HfVSiGe (Pmm2)

This crystal was derived from TiVSiGe (Pmm2; itself made from TiSi by substitution) by replacing Ti by Hf.

How was it computed?
Structure relaxed by PBEsol in the program GPAW. Relaxed separately: the machine-learned potential SevenNet-l3i5.

Computing times, on virtual CPUs of a shared server
Method | k-points | One run
PBEsol (GPAW) | 13×5×7 | 4.3 min on 2 CPUs
SevenNet-l3i5 | n/a | under 1 s on 1 CPU
One run is the wall time to compute the 8-atom cell from scratch, at fixed geometry with those k-points, plus any analysis of its bands, orbitals and charges, which differs between methods.

The density of states is a broadened average over interpolated bands, and can be 20% or more from the value at the Fermi level itself.

Where are the atoms?
The crystal is orthorhombic (Pmm2). Its primitive cell in extended XYZ format, in Å:
8
Lattice="2.9733 0 0 0 8.3272 0 0 0 5.1062" pbc="T T T"
Si 0 6.071 3.231
Si 0 2.256 3.231
Hf 1.487 0 2.404
Hf 0 0 4.931
V 0 4.164 4.907
V 1.487 4.164 2.427
Ge 1.487 2.253 0.683
Ge 1.487 6.074 0.683

What does the calculation predict?
Formation energy (eV/atom): PBEsol gives −0.333, SevenNet-l3i5 gives −0.372
Volume per atom (Å³): PBEsol gives 15.80, SevenNet-l3i5 gives 16.43
Density of states at E_F (states/eV per atom): PBEsol gives 0.69

It has no band gap in PBEsol, and the states at the Fermi level are mainly V d. Local-orbital BLYP in the program SIESTA disagrees on the formation energy, giving −0.058 eV/atom.

What is known of its stability?
At 0 K, SevenNet-l3i5 finds a vibration that is very soft or unstable.